Relaxed structures: Sc5Ge2Te2

One point defect at a time was put into Sc5Ge2Te2: Sc vacancy (14-fold site); Sc-on-Ge antisite; Te vacancy. The perfect cell has 36 atoms. Its lattice was held, and the atoms relaxed.

Sc5Ge2Te2 (Cmce), relaxed in r2SCAN+D3(BJ):
{"group": "Cmce", "cell": {"a": 14.219, "b": 7.359, "c": 7.372}, "sites": [["Ge", "8f", 0, 0.141, 0.6386], ["Sc", "4a", 0, 0, 0], ["Sc", "16g", 0.1239, 0.1605, 0.3375], ["Te", "8d", 0.2054, 0, 0]]}

A neutral Sc vacancy (14-fold site) in Sc5Ge2Te2 (Cmce), 36-atom cell, relaxed in r2SCAN:
{"group": "C2/m", "cell": {"a": 7.413, "b": 14.307, "c": 14.857, "beta": 90.0}, "sites": [["Ge", "4i", 0.1296, 0.5, 0.9297], ["Ge", "4i", 0.1403, 0, 0.3189], ["Ge", "4i", 0.1412, 0.5, 0.4304], ["Ge", "4i", 0.1432, 0, 0.8141], ["Sc", "2c", 0, 0, 0.5], ["Sc", "4i", 0.0013, 0.5, 0.7506], ["Sc", "8j", 0.1533, 0.1189, 0.1635], ["Sc", "8j", 0.1606, 0.1242, 0.6679], ["Sc", "8j", 0.1606, 0.3769, 0.581], ["Sc", "8j", 0.1724, 0.3799, 0.0781], ["Te", "4g", 0, 0.2062, 0], ["Te", "4h", 0, 0.2054, 0.5], ["Te", "8j", 0.003, 0.2949, 0.7521]]}

A neutral Sc vacancy (14-fold site) in Sc5Ge2Te2 (Cmce), 36-atom cell, relaxed in PBEsol:
{"group": "C2/m", "cell": {"a": 7.304, "b": 14.169, "c": 14.636, "beta": 90.0}, "sites": [["Ge", "4i", 0.1268, 0.5, 0.9331], ["Ge", "4i", 0.1354, 0, 0.3173], ["Ge", "4i", 0.1368, 0.5, 0.4324], ["Ge", "4i", 0.1388, 0, 0.8124], ["Sc", "2c", 0, 0, 0.5], ["Sc", "4i", 0.0018, 0.5, 0.7509], ["Sc", "8j", 0.1571, 0.1211, 0.1625], ["Sc", "8j", 0.1639, 0.3748, 0.5828], ["Sc", "8j", 0.1649, 0.1263, 0.6665], ["Sc", "8j", 0.1738, 0.3767, 0.0805], ["Te", "4g", 0, 0.2067, 0], ["Te", "4h", 0, 0.2059, 0.5], ["Te", "8j", 0.004, 0.2943, 0.7526]]}

A neutral Sc vacancy (14-fold site) in Sc5Ge2Te2 (Cmce), 36-atom cell, relaxed in r2SCAN+D3(BJ):
{"group": "C2/m", "cell": {"a": 7.359, "b": 14.219, "c": 14.744, "beta": 90.0}, "sites": [["Ge", "4i", 0.1285, 0.5, 0.931], ["Ge", "4i", 0.1386, 0, 0.3183], ["Ge", "4i", 0.1396, 0.5, 0.4311], ["Ge", "4i", 0.1413, 0, 0.8136], ["Sc", "2c", 0, 0, 0.5], ["Sc", "4i", 0.0014, 0.5, 0.7507], ["Sc", "8j", 0.1547, 0.1197, 0.1631], ["Sc", "8j", 0.1618, 0.3762, 0.5817], ["Sc", "8j", 0.1621, 0.1249, 0.6674], ["Sc", "8j", 0.1731, 0.3788, 0.0789], ["Te", "4g", 0, 0.2064, 0], ["Te", "4h", 0, 0.2057, 0.5], ["Te", "8j", 0.0032, 0.2945, 0.7523]]}

A neutral Sc-on-Ge antisite in Sc5Ge2Te2 (Cmce), 36-atom cell, relaxed in r2SCAN:
36
Lattice="0 -7.4131 0 -7.1534 3.7066 0 0 0 -14.8572" pbc="T T T"
Ge 0 -4.736 -13.795
Sc -1.745 -2.516 -13.678
Sc -5.408 1.191 -13.678
Sc -1.911 -6.153 -12.402
Sc -5.243 -2.446 -12.402
Ge 0 -0.976 -12.157
Te -2.901 -3.669 -11.168
Te -4.253 0.038 -11.168
Sc 0 -3.667 -11.133
Sc 0 -6.529 -10.248
Sc -1.921 -1.209 -9.926
Sc -5.233 2.498 -9.926
Sc -1.772 -4.921 -8.654
Sc -5.381 -1.215 -8.654
Ge 0 -2.605 -8.476
Te -4.198 -3.756 -7.383
Te -2.955 -0.049 -7.383
Sc 0 -0.003 -7.365
Ge 0 -4.788 -6.396
Sc -1.735 -2.567 -6.227
Sc -5.418 1.139 -6.227
Sc -1.771 -6.223 -4.895
Sc -5.382 -2.517 -4.895
Ge 0 -1.062 -4.721
Te -2.925 -3.691 -3.692
Sc 0 -3.709 -3.701
Te -4.229 0.015 -3.692
Ge 0 -6.351 -2.665
Sc -1.764 -1.169 -2.5
Sc -5.39 2.538 -2.5
Sc -1.77 -4.893 -1.193
Sc -5.383 -1.187 -1.193
Ge 0 -2.655 -1.027
Sc 0 -7.394 -0.006
Te -4.211 -3.714 -0.01
Te -2.942 -0.007 -0.01

A neutral Sc-on-Ge antisite in Sc5Ge2Te2 (Cmce), 36-atom cell, relaxed in PBEsol:
36
Lattice="0 -7.3037 0 -7.0845 3.6518 0 0 0 -14.6358" pbc="T T T"
Ge 0 -4.652 -13.629
Sc -1.763 -2.477 -13.452
Sc -5.321 1.174 -13.452
Sc -1.876 -6.08 -12.238
Sc -5.209 -2.428 -12.238
Ge 0 -0.971 -11.965
Te -2.891 -3.659 -10.999
Sc 0 -3.625 -10.972
Te -4.193 -0.007 -10.999
Sc 0 -6.422 -10.063
Sc -1.893 -1.24 -9.768
Sc -5.191 2.411 -9.768
Sc -1.816 -4.792 -8.505
Sc -5.269 -1.14 -8.505
Ge 0 -2.592 -8.299
Te -4.181 -3.642 -7.302
Te -2.903 0.01 -7.302
Sc 0 -7.298 -7.247
Ge 0 -4.662 -6.329
Sc -1.771 -2.472 -6.106
Sc -5.314 1.18 -6.106
Sc -1.778 -6.103 -4.847
Sc -5.307 -2.452 -4.847
Ge 0 -1.013 -4.625
Sc 0 -3.653 -3.648
Te -2.907 -3.642 -3.647
Te -4.177 0.01 -3.647
Ge 0 -6.293 -2.66
Sc -1.775 -1.184 -2.446
Sc -5.309 2.468 -2.446
Sc -1.781 -4.854 -1.204
Sc -5.304 -1.202 -1.204
Ge 0 -2.653 -0.993
Sc 0 -7.301 -0.007
Te -4.166 -3.672 -0.014
Te -2.918 -0.021 -0.014

A neutral Sc-on-Ge antisite in Sc5Ge2Te2 (Cmce), 36-atom cell, relaxed in r2SCAN+D3(BJ):
36
Lattice="0 -7.3593 0 -7.1093 3.6797 0 0 0 -14.7439" pbc="T T T"
Ge 0 -4.692 -13.704
Sc -1.749 -2.494 -13.567
Sc -5.361 1.186 -13.567
Sc -1.895 -6.103 -12.312
Sc -5.214 -2.423 -12.312
Ge 0 -0.968 -12.064
Te -2.891 -3.644 -11.079
Sc 0 -3.64 -11.051
Te -4.218 0.036 -11.079
Sc 0 -6.475 -10.165
Sc -1.901 -1.204 -9.845
Sc -5.209 2.475 -9.845
Sc -1.781 -4.886 -8.591
Sc -5.328 -1.206 -8.591
Ge 0 -2.603 -8.397
Te -4.173 -3.722 -7.329
Te -2.936 -0.042 -7.329
Sc 0 -0.004 -7.308
Ge 0 -4.742 -6.36
Sc -1.738 -2.537 -6.171
Sc -5.371 1.143 -6.171
Sc -1.77 -6.169 -4.866
Sc -5.339 -2.489 -4.866
Ge 0 -1.044 -4.676
Te -2.912 -3.665 -3.664
Sc 0 -3.683 -3.674
Te -4.197 0.014 -3.664
Ge 0 -6.316 -2.657
Sc -1.763 -1.171 -2.475
Sc -5.346 2.508 -2.475
Sc -1.77 -4.869 -1.192
Sc -5.339 -1.189 -1.192
Ge 0 -2.648 -1.011
Sc 0 -7.343 -0.006
Te -4.182 -3.691 -0.009
Te -2.927 -0.011 -0.009

A neutral Te vacancy in Sc5Ge2Te2 (Cmce), 36-atom cell, relaxed in r2SCAN:
35
Lattice="0 -7.4131 0 -7.1534 3.7066 0 0 0 -14.8572" pbc="T T T"
Ge -7.138 -1.037 -13.839
Sc -1.757 -2.541 -13.681
Sc -5.342 1.238 -13.663
Sc -1.754 -6.184 -12.365
Sc -5.418 -2.484 -12.343
Ge -7.143 2.668 -12.226
Te -2.958 -3.688 -11.21
Sc -0.002 -3.688 -11.153
Te -4.21 0.027 -11.137
Ge -0.006 -6.333 -10.104
Sc -1.751 -1.159 -9.966
Sc -5.413 2.544 -9.949
Sc -1.783 -4.878 -8.639
Sc -5.398 -1.167 -8.627
Ge -0.017 -2.645 -8.474
Te -4.232 -3.707 -7.429
Te -2.935 0 -7.429
Sc -0.011 0 -7.429
Ge -0.017 -4.768 -6.383
Sc -1.783 -2.535 -6.218
Sc -5.398 1.167 -6.23
Sc -1.751 -6.254 -4.891
Sc -5.413 -2.544 -4.908
Ge -0.006 -1.08 -4.754
Sc -0.002 -3.726 -3.705
Te -4.21 -0.027 -3.72
Te -2.958 -3.725 -3.647
Ge -7.143 -2.668 -2.631
Sc -1.754 -1.229 -2.492
Sc -5.418 2.484 -2.514
Sc -1.757 -4.872 -1.176
Sc -5.342 -1.238 -1.194
Ge -7.138 1.037 -1.018
Sc -7.101 -3.707 0
Te -2.937 0 0

A neutral Te vacancy in Sc5Ge2Te2 (Cmce), 36-atom cell, relaxed in PBEsol:
35
Lattice="0 -7.3037 0 -7.0845 3.6518 0 0 0 -14.6358" pbc="T T T"
Ge -7.069 -0.992 -13.657
Sc -1.782 -2.488 -13.46
Sc -5.26 1.267 -13.442
Sc -1.762 -6.078 -12.197
Sc -5.326 -2.434 -12.204
Ge -7.083 2.65 -12.016
Te -2.932 -3.641 -11.027
Sc -7.083 0.018 -10.989
Te -4.165 0.02 -10.98
Ge 0 -6.27 -9.984
Sc -1.763 -1.171 -9.794
Sc -5.331 2.48 -9.782
Sc -1.787 -4.83 -8.536
Sc -5.314 -1.173 -8.524
Ge -0.012 -2.633 -8.32
Te -4.182 -3.652 -7.318
Te -2.909 0 -7.318
Sc -0.006 0 -7.318
Ge -0.012 -4.67 -6.316
Sc -1.787 -2.473 -6.1
Sc -5.314 1.173 -6.112
Sc -5.331 -2.48 -4.854
Sc -1.763 -6.132 -4.842
Ge 0 -1.033 -4.652
Te -4.165 -0.02 -3.656
Te -2.932 -3.662 -3.608
Sc -7.083 -0.018 -3.647
Ge -7.083 -2.65 -2.62
Sc -1.762 -1.226 -2.438
Sc -5.326 2.434 -2.432
Sc -1.782 -4.816 -1.176
Sc -5.26 -1.267 -1.194
Ge -7.069 0.992 -0.979
Sc -7.07 -3.652 0
Te -2.925 0 0

A neutral Te vacancy in Sc5Ge2Te2 (Cmce), 36-atom cell, relaxed in r2SCAN+D3(BJ):
35
Lattice="0 -7.3593 0 -7.1093 3.6797 0 0 0 -14.7439" pbc="T T T"
Ge -7.092 -1.013 -13.745
Sc -1.773 -2.521 -13.577
Sc -5.289 1.259 -13.558
Sc -1.753 -6.128 -12.281
Sc -5.369 -2.462 -12.273
Ge -7.106 2.656 -12.126
Te -2.945 -3.663 -11.122
Sc -0.001 -3.659 -11.07
Te -4.18 0.026 -11.056
Ge -0.003 -6.297 -10.041
Sc -1.75 -1.16 -9.883
Sc -5.37 2.517 -9.867
Sc -1.779 -4.851 -8.584
Sc -5.352 -1.167 -8.57
Ge -0.015 -2.635 -8.4
Te -4.2 -3.68 -7.372
Te -2.919 0 -7.372
Sc -0.009 0 -7.372
Ge -0.015 -4.724 -6.344
Sc -1.779 -2.508 -6.16
Sc -5.352 1.167 -6.174
Sc -1.75 -6.199 -4.861
Sc -5.37 -2.517 -4.877
Ge -0.003 -1.062 -4.703
Sc -0.001 -3.7 -3.674
Te -4.18 -0.026 -3.688
Te -2.945 -3.697 -3.622
Ge -7.106 -2.656 -2.617
Sc -1.753 -1.232 -2.463
Sc -5.369 2.462 -2.471
Sc -1.773 -4.839 -1.167
Sc -5.289 -1.259 -1.186
Ge -7.092 1.013 -0.999
Sc -7.063 -3.68 0
Te -2.924 0 0
